Relaxed structures: GaSb

One point defect at a time was put into GaSb: Ga vacancy; Sb vacancy; Li interstitial. The perfect cell has 32 atoms. Its lattice was held, and the atoms relaxed.

A neutral Li interstitial in GaSb (F-43m), 32-atom cell, relaxed in PBEsol:
{"group": "I-43m", "cell": {"a": 12.224}, "sites": [["Ga", "8c", 0.1292, 0.1292, 0.8708], ["Ga", "24g", 0.1242, 0.3752, 0.6248], ["Li", "2a", 0, 0, 0], ["Sb", "8c", 0.2475, 0.2475, 0.2475], ["Sb", "12d", 0, 0.25, 0.5], ["Sb", "12e", 0, 0, 0.2504]]}
